Monoclinic AgIn2Sn from first principles

The starting structure is that of In (I4/mmm), with 1/4 of the In replaced by Sn and 1/4 of the In replaced by Ag in one ordered arrangement.

Method
Structure relaxed by PBEsol in our DFT code. Relaxed separately: the machine-learned potential PET-OMAD-S.

Computing times, on virtual CPUs of a shared AMD EPYC server
Method | k-points | One run
PBEsol (our DFT code) | 13×13×4 | 68 s on 1 CPU
r2SCAN (VASP) | 13×13×4 | not given
HSE06 (our DFT code) | 11×11×3 | 2.1 min on 4 CPUs
HISS (our DFT code) | 11×11×3 | 2.6 min on 4 CPUs
PET-OMAD-S | n/a | under 1 s on 1 CPU
One run is the wall time to compute the 4-atom cell from scratch, at fixed geometry with those k-points, plus any analysis of its bands, orbitals and charges, which differs between methods.

The plasma energy is the unscreened one, from the bands' slopes on the Fermi surface, which was sampled on a fine grid of its own, and not on the k-mesh. It is not the plasmon's energy, which is shifted by transitions between bands. Among metals that have been measured, Drude fits to optical data mostly come within 10% of such values for simple and noble metals. They are up to about 40% lower for transition metals and their compounds, and lower still for strongly correlated ones. The mean over directions is a root mean square. The product ρλ of resistivity and mean free path follows from the Fermi surface alone, which was sampled on a fine grid of its own, and not on the k-mesh. It assumes one mean free path λ for all electrons, and gives neither ρ nor λ by itself. The smaller it is, the less resistivity a thin film's or wire's surfaces add. As a guide to real films it is rough: among metals that have been measured, fits to resistivity against thickness match it for some, and are larger for most, at times tenfold. The mean over directions is a harmonic one.

Structure
Monoclinic, Cm (No. 8), with a = 5.727 Å, b = 3.256 Å, c = 10.091 Å, β = 98.6°
Ag 2a (0.999, 0, 0.0023)
In 2a (0.503, 0, 0.4990), 2a (0.729, 0, 0.2269)
Sn 2a (0.268, 0, 0.7718)

Properties
Property | PBEsol | PET-OMAD-S
Formation energy (eV/atom) | 0.028 | 0.026
Volume per atom (Å³) | 23.26 | 23.16
Drude plasma energy (mean over directions), in eV | 8.50 | n/a
Resistivity times mean free path, ρλ (mean over directions), in 10⁻¹⁶ Ω m² | 8.47 | n/a

It has no band gap in PBEsol. It has none in HSE06 or HISS either. BEEF-vdW in the program VASP disagrees on the volume per atom, giving 25.96 Å³. r2SCAN in our DFT code has no result, as its relaxation didn't settle in 14 steps.

Stability
At 0 K, PBEsol finds an imaginary vibration in a supercell of 200 atoms, which may only come from too few k-points. In PBEsol it is unstable against its elements.